Relaxed structures: Nb3Ir

In Nb3Ir, one Nb atom in 24 was replaced by Sc, Cr or Bi. All runs used one cell of 32 atoms, in which the atoms and the lattice relaxed.

Sc substituting for Nb in Nb3Ir (Pm-3n), 1 in 24, relaxed in PBEsol:
{"group": "I-4m2", "cell": {"a": 10.232, "c": 10.237}, "sites": [["Ir", "8i", 0, 0.2478, 0.1238], ["Ir", "8i", 0, 0.2491, 0.6248], ["Nb", "2a", 0, 0, 0], ["Nb", "2b", 0, 0, 0.5], ["Nb", "2d", 0, 0.5, 0.75], ["Nb", "4e", 0, 0, 0.2499], ["Nb", "4f", 0, 0.5, 0.5046], ["Nb", "16j", 0.125, 0.2501, 0.3745], ["Nb", "16j", 0.1253, 0.2504, 0.8746], ["Sc", "2c", 0, 0.5, 0.25]]}

Sc substituting for Nb in Nb3Ir (Pm-3n), 1 in 24, relaxed in r2SCAN:
{"group": "I-4m2", "cell": {"a": 10.304, "c": 10.319}, "sites": [["Ir", "8i", 0, 0.2479, 0.1237], ["Ir", "8i", 0, 0.249, 0.6249], ["Nb", "2a", 0, 0, 0], ["Nb", "2b", 0, 0, 0.5], ["Nb", "2d", 0, 0.5, 0.75], ["Nb", "4e", 0, 0, 0.2498], ["Nb", "4f", 0, 0.5, 0.5055], ["Nb", "16j", 0.125, 0.2502, 0.3746], ["Nb", "16j", 0.1253, 0.2502, 0.8745], ["Sc", "2c", 0, 0.5, 0.25]]}

Cr substituting for Nb in Nb3Ir (Pm-3n), 1 in 24, spin-polarized, relaxed in PBEsol:
{"group": "I-4m2", "cell": {"a": 10.2, "c": 10.167}, "sites": [["Cr", "2c", 0, 0.5, 0.25], ["Ir", "8i", 0, 0.2506, 0.6243], ["Ir", "8i", 0, 0.2511, 0.125], ["Nb", "2a", 0, 0, 0], ["Nb", "2b", 0, 0, 0.5], ["Nb", "2d", 0, 0.5, 0.75], ["Nb", "4e", 0, 0, 0.2503], ["Nb", "4f", 0, 0.5, 0.0086], ["Nb", "16j", 0.1249, 0.2526, 0.374], ["Nb", "16j", 0.125, 0.2507, 0.8746]]}

Cr substituting for Nb in Nb3Ir (Pm-3n), 1 in 24, spin-polarized, relaxed in r2SCAN (doubtful):
{"group": "I-4m2", "cell": {"a": 10.275, "c": 10.257}, "sites": [["Cr", "2c", 0, 0.5, 0.25], ["Ir", "8i", 0, 0.2501, 0.124], ["Ir", "8i", 0, 0.2503, 0.6241], ["Nb", "2a", 0, 0, 0], ["Nb", "2b", 0, 0, 0.5], ["Nb", "2d", 0, 0.5, 0.75], ["Nb", "4e", 0, 0, 0.2502], ["Nb", "4f", 0, 0.5, 0.0049], ["Nb", "16j", 0.1249, 0.2526, 0.3739], ["Nb", "16j", 0.1253, 0.2508, 0.8742]]}

Bi substituting for Nb in Nb3Ir (Pm-3n), 1 in 24, relaxed in PBEsol:
{"group": "I-4m2", "cell": {"a": 10.239, "c": 10.296}, "sites": [["Bi", "2c", 0, 0.5, 0.25], ["Ir", "8i", 0, 0.2408, 0.1219], ["Ir", "8i", 0, 0.249, 0.6257], ["Nb", "2a", 0, 0, 0], ["Nb", "2b", 0, 0, 0.5], ["Nb", "2d", 0, 0.5, 0.75], ["Nb", "4e", 0, 0, 0.2507], ["Nb", "4f", 0, 0.5, 0.5115], ["Nb", "16j", 0.1255, 0.2509, 0.874], ["Nb", "16j", 0.1257, 0.2489, 0.3753]]}

Bi substituting for Nb in Nb3Ir (Pm-3n), 1 in 24, relaxed in r2SCAN:
{"group": "I-4m2", "cell": {"a": 10.31, "c": 10.374}, "sites": [["Bi", "2c", 0, 0.5, 0.25], ["Ir", "8i", 0, 0.2407, 0.1218], ["Ir", "8i", 0, 0.2493, 0.6257], ["Nb", "2a", 0, 0, 0], ["Nb", "2b", 0, 0, 0.5], ["Nb", "2d", 0, 0.5, 0.75], ["Nb", "4e", 0, 0, 0.2506], ["Nb", "4f", 0, 0.5, 0.5117], ["Nb", "16j", 0.1255, 0.2508, 0.874], ["Nb", "16j", 0.1257, 0.2489, 0.3753]]}

Bi substituting for Nb in Nb3Ir (Pm-3n), 1 in 24, relaxed in HSE06:
{"group": "I-4m2", "cell": {"a": 10.264, "c": 10.332}, "sites": [["Bi", "2c", 0, 0.5, 0.25], ["Ir", "8i", 0, 0.2411, 0.1222], ["Ir", "8i", 0, 0.2497, 0.6257], ["Nb", "2a", 0, 0, 0], ["Nb", "2b", 0, 0, 0.5], ["Nb", "2d", 0, 0.5, 0.75], ["Nb", "4e", 0, 0, 0.2506], ["Nb", "4f", 0, 0.5, 0.5119], ["Nb", "16j", 0.1255, 0.2506, 0.874], ["Nb", "16j", 0.1257, 0.2488, 0.3751]]}
